Crystal record: Cu2MnSiSe2Te2 (Fmm2)

This crystal was modelled from Cu2ZnSiSe2Te2 (Fmm2) by replacing Zn by Mn.

We optimised the atoms and lattice with plane-wave HSE06 in our DFT code, keeping the symmetry. For comparison we relaxed it with r2SCAN (our DFT code) and PBEsol+U (VASP; U = 4 eV on Mn d, U = 7 eV on Cu d, U = 5 eV on Zn d).

Computing times, on virtual CPUs of a shared AMD EPYC server
Method | k-points | One run
HSE06 (our DFT code) | 5×5×5 | 1.9 min on 8 CPUs
r2SCAN (our DFT code) | 5×5×5 | 1.7 min on 2 CPUs
PBEsol+U (VASP) | 5×5×5 | not given
revTPSS (VASP) | 5×5×5 | not given
LMBJ (VASP) | 5×5×5 | not given
HISS (our DFT code) | 3×3×3 | 1.9 min on 2 CPUs
G0W0@HSE06 (VASP) | 2×2×2 | not given
evGW@r2SCAN (VASP) | 2×2×2 | not given
One run is the wall time to compute the 8-atom cell from scratch, at fixed geometry with those k-points, plus any analysis of its bands, orbitals and charges, which differs between methods. Semilocal runs correct the energies, forces and stresses of HISS (our DFT code) for a coarse k-mesh, and a single run's time leaves them out.

Spin-orbit coupling is left out of the properties listed below, though the crystal holds Te. The formation energy's elemental references include antiferromagnetic fcc Mn. Bulk Cu2MnSiSe2Te2 was computed with parallel spins. At its relaxed geometry under PBEsol, the lower of two antiparallel starts ends within 15 meV per magnetic atom, so the true order is left open.

Orthorhombic, Fmm2 (No. 42), with a = 8.302 Å, b = 8.392 Å, c = 11.385 Å
Si 4a (0, 0, 0.7331)
Cu 8b (1/4, 1/4, 0.0010)
Mn 4a (0, 0, 0.2209)
Se 8d (0.276, 0, 0.1111)
Te 8c (0, 0.262, 0.3665)

At 0 K, HSE06 finds no imaginary vibration at the zone centre.

Property | HSE06 | r2SCAN | PBEsol+U
Band gap (eV) | 1.34 | 0.55 | 0.66
Formation energy (eV/atom) | −0.451 | −0.357 | n/a
Spin moment per atom (μB) | 0.62 | 0.62 | 0.62
Volume per atom (Å³) | 24.79 | 24.31 | 24.14

evGW@r2SCAN tends to overestimate gaps. The self-consistent evGW@r2SCAN in the program VASP gives a band gap of 1.19 eV. Local-orbital PBEsol in the program SIESTA disagrees on the formation energy, giving −0.059 eV/atom. PBEsol in our DFT code disagrees on the formation energy, giving −0.135 eV/atom.